Relaxed structures: Na2ScSbTe4

In Na2ScSbTe4, one Sb atom in 4 was replaced by Ti, Sn or Pb. All runs used one cell of 32 atoms, in which the atoms and the lattice relaxed.

Na2ScSbTe4 (P2/m), relaxed in r2SCAN+rVV10 (our DFT code):
{"group": "P2/m", "cell": {"a": 7.51, "b": 4.293, "c": 7.804, "beta": 108.35}, "sites": [["Na", "1a", 0, 0, 0], ["Na", "1e", 0.5, 0.5, 0], ["Sb", "1g", 0.5, 0, 0.5], ["Sc", "1f", 0, 0.5, 0.5], ["Te", "2m", 0.2334, 0, 0.7236], ["Te", "2n", 0.247, 0.5, 0.2708]]}

Na2ScSbTe4 (P2/m), relaxed in HSE06 (VASP):
{"group": "P2/m", "cell": {"a": 7.505, "b": 4.292, "c": 7.899, "beta": 108.15}, "sites": [["Na", "1a", 0, 0, 0], ["Na", "1e", 0.5, 0.5, 0], ["Sb", "1g", 0.5, 0, 0.5], ["Sc", "1f", 0, 0.5, 0.5], ["Te", "2m", 0.2324, 0, 0.7197], ["Te", "2n", 0.2489, 0.5, 0.2757]]}

Ti substituting for Sb in Na2ScSbTe4 (P2/m), 1 in 4, spin-polarized, relaxed in r2SCAN (our DFT code):
{"group": "C2/m", "cell": {"a": 14.929, "b": 17.168, "c": 8.985, "beta": 123.77}, "sites": [["Na", "2a", 0, 0, 0], ["Na", "2b", 0, 0.5, 0], ["Na", "4g", 0, 0.2414, 0], ["Na", "8j", 0.248, 0.3748, 0.9984], ["Sb", "2d", 0, 0.5, 0.5], ["Sb", "4h", 0, 0.2504, 0.5], ["Sc", "8j", 0.2473, 0.1242, 0.5009], ["Te", "4i", 0.2331, 0, 0.7165], ["Te", "4i", 0.2456, 0.5, 0.7218], ["Te", "8j", 0.0094, 0.1193, 0.2822], ["Te", "8j", 0.0145, 0.3751, 0.2706], ["Te", "8j", 0.2455, 0.251, 0.7226], ["Ti", "2c", 0, 0, 0.5]]}

Ti substituting for Sb in Na2ScSbTe4 (P2/m), 1 in 4, spin-polarized, relaxed in PBEsol (our DFT code):
{"group": "C2/m", "cell": {"a": 14.718, "b": 16.926, "c": 8.913, "beta": 123.48}, "sites": [["Na", "2a", 0, 0, 0], ["Na", "2b", 0, 0.5, 0], ["Na", "4g", 0, 0.2395, 0], ["Na", "8j", 0.2467, 0.3743, 0.9971], ["Sb", "2d", 0, 0.5, 0.5], ["Sb", "4h", 0, 0.2517, 0.5], ["Sc", "8j", 0.2456, 0.1236, 0.5006], ["Te", "4i", 0.2324, 0, 0.717], ["Te", "4i", 0.2458, 0.5, 0.7214], ["Te", "8j", 0.0082, 0.1182, 0.2836], ["Te", "8j", 0.0163, 0.375, 0.2716], ["Te", "8j", 0.2455, 0.2513, 0.7215], ["Ti", "2c", 0, 0, 0.5]]}

Ti substituting for Sb in Na2ScSbTe4 (P2/m), 1 in 4, spin-polarized, relaxed in r2SCAN+rVV10 (our DFT code):
{"group": "C2/m", "cell": {"a": 14.859, "b": 17.058, "c": 8.908, "beta": 123.86}, "sites": [["Na", "2a", 0, 0, 0], ["Na", "2b", 0, 0.5, 0], ["Na", "4g", 0, 0.2409, 0], ["Na", "8j", 0.2486, 0.3747, 0.9997], ["Sb", "2d", 0, 0.5, 0.5], ["Sb", "4h", 0, 0.2508, 0.5], ["Sc", "8j", 0.2476, 0.1237, 0.5026], ["Te", "4i", 0.2364, 0, 0.7213], ["Te", "4i", 0.246, 0.5, 0.7234], ["Te", "8j", 0.0088, 0.1186, 0.2801], ["Te", "8j", 0.0129, 0.3745, 0.2687], ["Te", "8j", 0.2459, 0.2514, 0.7242], ["Ti", "2c", 0, 0, 0.5]]}

Ti substituting for Sb in Na2ScSbTe4 (P2/m), 1 in 4, spin-polarized, relaxed in HSE06 (our DFT code):
{"group": "C2/m", "cell": {"a": 14.886, "b": 17.078, "c": 8.996, "beta": 123.58}, "sites": [["Na", "2a", 0, 0, 0], ["Na", "2b", 0, 0.5, 0], ["Na", "4g", 0, 0.2415, 0], ["Na", "8j", 0.2485, 0.3749, 0], ["Sb", "2d", 0, 0.5, 0.5], ["Sb", "4h", 0, 0.2505, 0.5], ["Sc", "8j", 0.2481, 0.1238, 0.5026], ["Te", "4i", 0.2351, 0, 0.7174], ["Te", "4i", 0.2445, 0.5, 0.7193], ["Te", "8j", 0.0106, 0.1187, 0.2844], ["Te", "8j", 0.0143, 0.3747, 0.2734], ["Te", "8j", 0.2446, 0.2513, 0.7203], ["Ti", "2c", 0, 0, 0.5]]}

Sn substituting for Sb in Na2ScSbTe4 (P2/m), 1 in 4, relaxed in r2SCAN (our DFT code):
{"group": "C2/m", "cell": {"a": 15.092, "b": 17.23, "c": 9.042, "beta": 124.15}, "sites": [["Na", "2a", 0, 0, 0], ["Na", "2b", 0, 0.5, 0], ["Na", "4g", 0, 0.2499, 0], ["Na", "8j", 0.2499, 0.3751, 0.0007], ["Sb", "2d", 0, 0.5, 0.5], ["Sb", "4h", 0, 0.2486, 0.5], ["Sc", "8j", 0.2498, 0.1248, 0.499], ["Sn", "2c", 0, 0, 0.5], ["Te", "4i", 0.2443, 0.5, 0.7225], ["Te", "4i", 0.2451, 0, 0.7207], ["Te", "8j", 0.0131, 0.125, 0.2717], ["Te", "8j", 0.0134, 0.3742, 0.274], ["Te", "8j", 0.2438, 0.2501, 0.7209]]}

Sn substituting for Sb in Na2ScSbTe4 (P2/m), 1 in 4, relaxed in PBEsol (our DFT code):
{"group": "C2/m", "cell": {"a": 14.932, "b": 16.999, "c": 8.983, "beta": 124.1}, "sites": [["Na", "2a", 0, 0, 0], ["Na", "2b", 0, 0.5, 0], ["Na", "4g", 0, 0.2499, 0], ["Na", "8j", 0.2499, 0.3751, 0.0007], ["Sb", "2d", 0, 0.5, 0.5], ["Sb", "4h", 0, 0.2485, 0.5], ["Sc", "8j", 0.2496, 0.1248, 0.4988], ["Sn", "2c", 0, 0, 0.5], ["Te", "4i", 0.2442, 0.5, 0.7217], ["Te", "4i", 0.2453, 0, 0.7199], ["Te", "8j", 0.0137, 0.125, 0.272], ["Te", "8j", 0.0139, 0.374, 0.275], ["Te", "8j", 0.2436, 0.2501, 0.7197]]}

Sn substituting for Sb in Na2ScSbTe4 (P2/m), 1 in 4, relaxed in r2SCAN+rVV10 (our DFT code):
{"group": "C2/m", "cell": {"a": 15.013, "b": 17.129, "c": 8.972, "beta": 124.29}, "sites": [["Na", "2a", 0, 0, 0], ["Na", "2b", 0, 0.5, 0], ["Na", "4g", 0, 0.2498, 0], ["Na", "8j", 0.2498, 0.3751, 0.0006], ["Sb", "2d", 0, 0.5, 0.5], ["Sb", "4h", 0, 0.2486, 0.5], ["Sc", "8j", 0.2498, 0.1248, 0.499], ["Sn", "2c", 0, 0, 0.5], ["Te", "4i", 0.245, 0.5, 0.7246], ["Te", "4i", 0.2456, 0, 0.7226], ["Te", "8j", 0.0122, 0.1249, 0.2696], ["Te", "8j", 0.0125, 0.3741, 0.2718], ["Te", "8j", 0.2445, 0.2501, 0.723]]}

Sn substituting for Sb in Na2ScSbTe4 (P2/m), 1 in 4, relaxed in HSE06 (VASP):
{"group": "C2/m", "cell": {"a": 15.002, "b": 17.146, "c": 9.044, "beta": 123.87}, "sites": [["Na", "2a", 0, 0, 0], ["Na", "2b", 0, 0.5, 0], ["Na", "4g", 0, 0.25, 0], ["Na", "8j", 0.25, 0.1248, 0.9991], ["Sb", "2d", 0, 0.5, 0.5], ["Sb", "4h", 0, 0.2488, 0.5], ["Sc", "8j", 0.25, 0.1249, 0.4991], ["Sn", "2c", 0, 0, 0.5], ["Te", "4i", 0.2434, 0.5, 0.7204], ["Te", "4i", 0.2447, 0, 0.7191], ["Te", "8j", 0.0139, 0.3742, 0.2766], ["Te", "8j", 0.0139, 0.1255, 0.274], ["Te", "8j", 0.2428, 0.2501, 0.7188]]}

Pb substituting for Sb in Na2ScSbTe4 (P2/m), 1 in 4, relaxed in r2SCAN (our DFT code):
{"group": "C2/m", "cell": {"a": 15.145, "b": 17.259, "c": 9.065, "beta": 124.16}, "sites": [["Na", "2a", 0, 0, 0], ["Na", "2b", 0, 0.5, 0], ["Na", "4g", 0, 0.2535, 0], ["Na", "8j", 0.248, 0.1245, 0.9969], ["Pb", "2c", 0, 0, 0.5], ["Sb", "2d", 0, 0.5, 0.5], ["Sb", "4h", 0, 0.2481, 0.5], ["Sc", "8j", 0.2495, 0.1246, 0.4994], ["Te", "4i", 0.2435, 0.5, 0.7215], ["Te", "4i", 0.2471, 0.5, 0.2739], ["Te", "8j", 0.0133, 0.3741, 0.2767], ["Te", "8j", 0.0155, 0.1297, 0.2661], ["Te", "8j", 0.2419, 0.2494, 0.719]]}

Pb substituting for Sb in Na2ScSbTe4 (P2/m), 1 in 4, relaxed in PBEsol (our DFT code):
{"group": "C2/m", "cell": {"a": 14.978, "b": 17.028, "c": 9.001, "beta": 124.1}, "sites": [["Na", "2a", 0, 0, 0], ["Na", "2b", 0, 0.5, 0], ["Na", "4g", 0, 0.2538, 0], ["Na", "8j", 0.2482, 0.1246, 0.9973], ["Pb", "2c", 0, 0, 0.5], ["Sb", "2d", 0, 0.5, 0.5], ["Sb", "4h", 0, 0.2481, 0.5], ["Sc", "8j", 0.2495, 0.1246, 0.4994], ["Te", "4i", 0.2434, 0.5, 0.7205], ["Te", "4i", 0.2474, 0.5, 0.2748], ["Te", "8j", 0.0139, 0.374, 0.2774], ["Te", "8j", 0.016, 0.1294, 0.2666], ["Te", "8j", 0.242, 0.2495, 0.718]]}

Pb substituting for Sb in Na2ScSbTe4 (P2/m), 1 in 4, relaxed in r2SCAN+rVV10 (our DFT code):
{"group": "C2/m", "cell": {"a": 15.065, "b": 17.153, "c": 8.993, "beta": 124.31}, "sites": [["Na", "2a", 0, 0, 0], ["Na", "2b", 0, 0.5, 0], ["Na", "4g", 0, 0.2538, 0], ["Na", "8j", 0.2482, 0.1244, 0.9972], ["Pb", "2c", 0, 0, 0.5], ["Sb", "2d", 0, 0.5, 0.5], ["Sb", "4h", 0, 0.248, 0.5], ["Sc", "8j", 0.2496, 0.1246, 0.4995], ["Te", "4i", 0.2442, 0.5, 0.7235], ["Te", "4i", 0.2468, 0.5, 0.272], ["Te", "8j", 0.0124, 0.3741, 0.2744], ["Te", "8j", 0.0145, 0.1295, 0.2639], ["Te", "8j", 0.2427, 0.2494, 0.7213]]}

Pb substituting for Sb in Na2ScSbTe4 (P2/m), 1 in 4, relaxed in HSE06 (VASP):
{"group": "C2/m", "cell": {"a": 15.046, "b": 17.192, "c": 9.058, "beta": 123.85}, "sites": [["Na", "2a", 0, 0, 0], ["Na", "2b", 0, 0.5, 0], ["Na", "4g", 0, 0.2539, 0], ["Na", "8j", 0.2476, 0.1244, 0.9963], ["Pb", "2c", 0, 0, 0.5], ["Sb", "2d", 0, 0.5, 0.5], ["Sb", "4h", 0, 0.248, 0.5], ["Sc", "8j", 0.2496, 0.1248, 0.4994], ["Te", "4i", 0.2423, 0.5, 0.7192], ["Te", "4i", 0.2472, 0.5, 0.2755], ["Te", "8j", 0.014, 0.3741, 0.2798], ["Te", "8j", 0.0162, 0.1303, 0.2678], ["Te", "8j", 0.2409, 0.2493, 0.717]]}
